Computed properties of NbPdPt (I4mm)

NbPdPt was derived from NbPd2 (Immm) by replacing 50% of the Pd by Co in an ordered pattern, then replacing Co by Pt.

The geometry is from r2SCAN (our DFT code, 500 eV cutoff) under symmetry constraints. Single-point runs followed with RPA@r2SCAN (VASP). Values from the hybrid HSE06 (our DFT code) and PBEsol (our DFT code) follow a separate relaxation.

Computing times, on virtual CPUs of a shared AMD EPYC server
Method | k-points | One run
r2SCAN (our DFT code) | 12×12×12 | 66 s on 1 CPU
r2SCAN (VASP) | 12×12×12 | not given
PBEsol (our DFT code) | 12×12×12 | 25 s on 1 CPU
r2SCAN+rVV10 (our DFT code) | 12×12×12 | 36 s on 1 CPU
SCAN+rVV10 (VASP) | 12×12×12 | not given
HSE06 (our DFT code) | 10×10×10 | 56 s on 4 CPUs
RPA@r2SCAN (VASP) | n/a | not given
One run is the wall time to compute the 3-atom cell from scratch, at fixed geometry with those k-points, plus any analysis of its bands, orbitals and charges, which differs between methods. The RPA's time for a cell covers about twenty starts of its program, on the primitive cell and several k-meshes, which count as one run.

The RPA's numerical error is about 5 meV per atom in a crystal with a clear gap and 15 in one without, or at times three times that, so it doesn't resolve smaller differences. HSE06 tends to make a metal's bands too wide and its moments too large, so a GGA is often nearer to measurement. The density of states is a broadened average over interpolated bands, and can be 20% or more from the value at the Fermi level itself.

The crystal is tetragonal (I4mm). Its primitive cell in POSCAR format:
NbPdPt
1.0
-0.0001 -3.3857 0
-3.3858 0.0001 0
1.6929 -1.6929 -4.2065
Nb Pt Pd
1 1 1
Direct
0.9959 0.0041 0.0082
0.3391 0.6609 0.3217
0.665 0.335 0.67

Formation energy (eV/atom): r2SCAN gives −0.605, HSE06 gives −0.715, PBEsol gives −0.567, RPA@r2SCAN gives −0.607
Volume per atom (Å³): r2SCAN gives 16.07, HSE06 gives 15.91, PBEsol gives 15.76
Bulk modulus (GPa): HSE06 gives 235, PBEsol gives 238
Density of states at E_F (states/eV per atom): r2SCAN gives 0.47, HSE06 gives 0.37, PBEsol gives 0.55
Shear modulus (GPa): HSE06 gives 75, PBEsol gives 55
Highest phonon at Γ (cm⁻¹): r2SCAN gives 200, HSE06 gives 207, PBEsol gives 203

It has no band gap in r2SCAN. It has none in HSE06 either.

At 0 K, r2SCAN finds no imaginary vibration at the zone centre, though the machine-learned potential PET-OMat-S finds a vibration that is very soft or unstable.